Mg2Ge2As3P (C2)

Mg2Ge2As3P was built from MgSiP2 (I-42d) by replacing Si by Ge, then replacing 75% of the P by As in an ordered pattern.

GPAW relaxed the cell in PBE, with GPAW's PBE PAW data sets, plane waves to 550 eV, Gaussian smearing of 0.02 eV. That geometry also served for LAK (VASP). A copy was also relaxed with the machine-learned potential SevenNet-0.

Computing times, on virtual CPUs of a shared server
Method | k-points | One run
PBE (GPAW) | 6×6×6 | 3 min on 4 CPUs
LAK (VASP) | 6×6×6 | not given
SevenNet-0 | n/a | under 1 s on 1 CPU
One run is the wall time to compute the 8-atom cell from scratch, at fixed geometry with those k-points, plus any analysis of its bands, orbitals and charges, which differs between methods.

The formation energy's elemental references include orthorhombic P.

The crystal is monoclinic (C2). Its primitive cell in POSCAR format:
Mg2Ge2As3P
1.0
-2.9457 2.9939 5.5573
2.9947 -2.9939 5.5836
2.9457 2.9939 -5.5573
Mg Ge As P
2 2 3 1
Direct
0.5026 0.4868 0.9987
0.262 0.7632 0.5158
0.9928 0.0037 0.9993
0.7456 0.2463 0.4891
0.3723 0.3548 0.4769
0.872 0.8952 0.5175
0.0986 0.625 0.9736
0.6541 0.125 0.0291

Mg has 3 As at 2.63 to 2.65 and 1 P at 2.56 Å; Ge has 3 As at 2.47 and 1 P at 2.37 Å.

Property | Method and value
Band gap (eV) | PBE gives 0.80, LAK gives 1.58
Formation energy (eV/atom) | PBE gives −0.287, SevenNet-0 gives −0.304
Volume per atom (Å³) | PBE gives 24.77, SevenNet-0 gives 24.72
Bulk modulus (GPa) | SevenNet-0 gives 52
Harmonic-mean electron mass (m_e) | PBE gives 0.082, LAK gives 0.143
Harmonic-mean hole mass (m_e) | PBE gives 0.16, LAK gives 0.25

In PBE the gap is direct; the valence edge is mainly As p. Local-orbital revPBE+D3(BJ) in the program CP2K has no result, as its relaxation didn't settle in 14 steps.

At 0 K, SevenNet-0 finds no imaginary vibration in a supercell of 64 atoms.